Relaxed structures: Mg2Cd2SeTe3

In Mg2Cd2SeTe3, every Mg atom was replaced by Be or Hg. Each began in the structure of Mg2Cd2SeTe3, and the atoms and the lattice relaxed within its symmetry.

Mg2Cd2SeTe3 (Fmm2), relaxed in r2SCAN (our DFT code):
{"group": "Fmm2", "cell": {"a": 9.057, "b": 9.065, "c": 12.717}, "sites": [["Cd", "8d", 0.2403, 0, 0.7456], ["Mg", "8c", 0, 0.2353, 0.5057], ["Se", "4a", 0, 0, 0.6212], ["Te", "4a", 0, 0, 0.1202], ["Te", "8b", 0.25, 0.25, 0.378]]}

Mg2Cd2SeTe3 (Fmm2), relaxed in LDA (CP2K):
{"group": "Fmm2", "cell": {"a": 8.955, "b": 8.975, "c": 12.564}, "sites": [["Cd", "8d", 0.2402, 0, 0.7455], ["Mg", "8c", 0, 0.2349, 0.5055], ["Se", "4a", 0, 0, 0.6234], ["Te", "4a", 0, 0, 0.1214], ["Te", "8b", 0.25, 0.25, 0.3766]]}

Be2Cd2SeTe3 (Fmm2), relaxed in PBEsol (VASP):
{"group": "Fmm2", "cell": {"a": 8.241, "b": 8.317, "c": 12.237}, "sites": [["Be", "8d", 0.2352, 0, 0.4957], ["Cd", "8c", 0, 0.2378, 0.2548], ["Se", "4a", 0, 0, 0.398], ["Te", "4a", 0, 0, 0.8942], ["Te", "8b", 0.25, 0.25, 0.1034]]}

Hg2Cd2SeTe3 (Fmm2), relaxed in LDA (CP2K):
{"group": "Fmm2", "cell": {"a": 9.0, "b": 9.01, "c": 12.698}, "sites": [["Cd", "8c", 0, 0.2376, 0.2545], ["Hg", "8d", 0.2412, 0, 0.496], ["Se", "4a", 0, 0, 0.3749], ["Te", "4a", 0, 0, 0.8731], ["Te", "8b", 0.25, 0.25, 0.1255]]}
